Relaxed structures: ScTiCo2

Films of ScTiCo2 with (110) faces were cut to different thicknesses. Each has the bulk's composition, and bare surfaces. The in-plane lattice was held at the bulk's, and all atoms relaxed.

ScTiCo2 (P4/mmm), spin-polarized, relaxed in PBEsol:
{"group": "P4/mmm", "cell": {"a": 2.971, "c": 6.182}, "sites": [["Co", "2h", 0.5, 0.5, 0.2753], ["Sc", "1a", 0, 0, 0], ["Ti", "1b", 0, 0, 0.5]]}

The (110) surface of ScTiCo2 (P4/mmm), 4.2 Å film, spin-polarized, relaxed in r2SCAN (doubtful):
8
Lattice="6.1866 0 0 0 4.313 0 0 0 15.1107" pbc="T T F"
Sc 0 2.157 6.313
Ti 3.093 2.157 6.425
Co 1.704 0 6.805
Co 4.483 0 6.805
Co 1.704 2.157 8.305
Co 4.483 2.157 8.305
Ti 3.093 0 8.685
Sc 0 0 8.797

The (110) surface of ScTiCo2 (P4/mmm), 4.2 Å film, spin-polarized, relaxed in PBEsol:
8
Lattice="6.181 0 0 0 4.2015 0 0 0 15.1107" pbc="T T F"
Sc 0 2.101 6.372
Ti 3.091 2.101 6.497
Co 1.702 0 6.798
Co 4.479 0 6.798
Co 1.702 2.101 8.313
Co 4.479 2.101 8.313
Ti 3.091 0 8.613
Sc 0 0 8.739

The (110) surface of ScTiCo2 (P4/mmm), 6.3 Å film, spin-polarized, relaxed in r2SCAN (doubtful):
12
Lattice="6.1866 0 0 0 4.313 0 0 0 17.2213" pbc="T T F"
Sc 0 2.157 6.288
Co 1.708 0 6.606
Co 4.479 0 6.606
Ti 3.093 2.157 6.567
Sc 0 0 8.611
Ti 3.093 0 8.611
Co 1.643 2.157 8.611
Co 4.544 2.157 8.611
Co 1.708 0 10.615
Co 4.479 0 10.615
Ti 3.093 2.157 10.654
Sc 0 2.157 10.933

The (110) surface of ScTiCo2 (P4/mmm), 6.3 Å film, spin-polarized, relaxed in PBEsol:
12
Lattice="6.181 0 0 0 4.2015 0 0 0 17.2213" pbc="T T F"
Sc 0 2.101 6.298
Ti 3.091 2.101 6.586
Co 1.711 0 6.703
Co 4.47 0 6.703
Sc 0 0 8.611
Ti 3.091 0 8.611
Co 1.658 2.101 8.611
Co 4.523 2.101 8.611
Co 1.711 0 10.519
Co 4.47 0 10.519
Ti 3.091 2.101 10.636
Sc 0 2.101 10.923

The (110) surface of ScTiCo2 (P4/mmm), 8.4 Å film, spin-polarized, relaxed in r2SCAN (doubtful):
16
Lattice="6.1866 0 0 0 4.313 0 0 0 19.332" pbc="T T F"
Sc 0 2.157 6.251
Ti 3.093 2.157 6.542
Co 1.722 0 6.618
Co 4.465 0 6.618
Sc 0 0 8.556
Ti 3.093 0 8.618
Co 1.657 2.157 8.567
Co 4.53 2.157 8.567
Ti 3.093 2.157 10.714
Co 1.657 0 10.765
Co 4.53 0 10.765
Sc 0 2.157 10.776
Co 1.722 2.157 12.714
Co 4.465 2.157 12.714
Ti 3.093 0 12.79
Sc 0 0 13.081

The (110) surface of ScTiCo2 (P4/mmm), 8.4 Å film, spin-polarized, relaxed in PBEsol:
16
Lattice="6.181 0 0 0 4.2015 0 0 0 19.332" pbc="T T F"
Sc 0 2.101 6.276
Ti 3.091 2.101 6.564
Co 1.72 0 6.741
Co 4.461 0 6.741
Sc 0 0 8.575
Ti 3.091 0 8.636
Co 1.672 2.101 8.572
Co 4.509 2.101 8.572
Ti 3.091 2.101 10.696
Co 1.672 0 10.76
Co 4.509 0 10.76
Sc 0 2.101 10.757
Co 1.72 2.101 12.591
Co 4.461 2.101 12.591
Ti 3.091 0 12.768
Sc 0 0 13.056
